Pb3Si4C5 (P3m1)

Pb3Si4C5 was built from Ge3Si4C5 (P3m1; itself made from C by substitution) by replacing Ge by Pb.

VASP relaxed the cell in r2SCAN, with PBE PAW potentials (C, Si, Pb_d), a 520 eV cutoff, Gaussian smearing of 0.1 eV. That geometry also served for the hybrid HSE06 (VASP). A copy was also relaxed with PBEsol (VASP).

Computing times, on virtual CPUs of a shared Intel Xeon server
Method | k-points | One run
r2SCAN (VASP) | 11×11×2 | not given
r2SCAN (GPAW) | 11×11×2 | 6.9 min on 8 CPUs
PBEsol (VASP) | 11×11×2 | not given
MS-B86bl (VASP) | 11×11×2 | not given
HSE06 (VASP) | 10×10×2 | not given
One run is the wall time to compute the 12-atom cell from scratch, at fixed geometry with those k-points, plus any analysis of its bands, orbitals and charges, which differs between methods. HSE06 (VASP) takes its exact exchange from every second k-point along each axis.

An atom moved by 1.2 Å as the cell relaxed, so its bonds may not be those that it was built with. A machine-learned potential finds that this structure, once disturbed, distorts and gains at least 256 meV per atom. The formation energy's elemental references include diamond-cubic C. HSE06 tends to make a metal's bands too wide and its moments too large, so a GGA is often nearer to measurement. The density of states is a broadened average over interpolated bands, and can be 20% or more from the value at the Fermi level itself.

Trigonal, P3m1 (No. 156), with a = 3.196 Å, c = 22.899 Å
C 1a (0, 0, 0.9729), 1c (2/3, 1/3, 0.2943), 1c (2/3, 1/3, 0.3573), 1a (0, 0, 0.4682), 1b (1/3, 2/3, 0.4913)
Si 1a (0, 0, 0.3867), 1b (1/3, 2/3, 0.5753), 1c (2/3, 1/3, 0.8340), 1a (0, 0, 0.8965)
Pb 1b (1/3, 2/3, 0.0335), 1b (1/3, 2/3, 0.2285), 1c (2/3, 1/3, 0.7115)

Formation energy (eV/atom): r2SCAN gives 1.012, PBEsol gives 0.997
Volume per atom (Å³): r2SCAN gives 16.88, PBEsol gives 16.19
Density of states within 0.4 eV of E_F (states/eV per atom): r2SCAN gives 0.25, HSE06 gives 0.21, PBEsol gives 0.28

It has no band gap in r2SCAN, and the states at the Fermi level are mainly C p and Si p. It has none in HSE06 either. The machine-learned potential MACE-MPA-0 has no result, as it relaxes the crystal to another structure.

In r2SCAN it is unstable against its elements.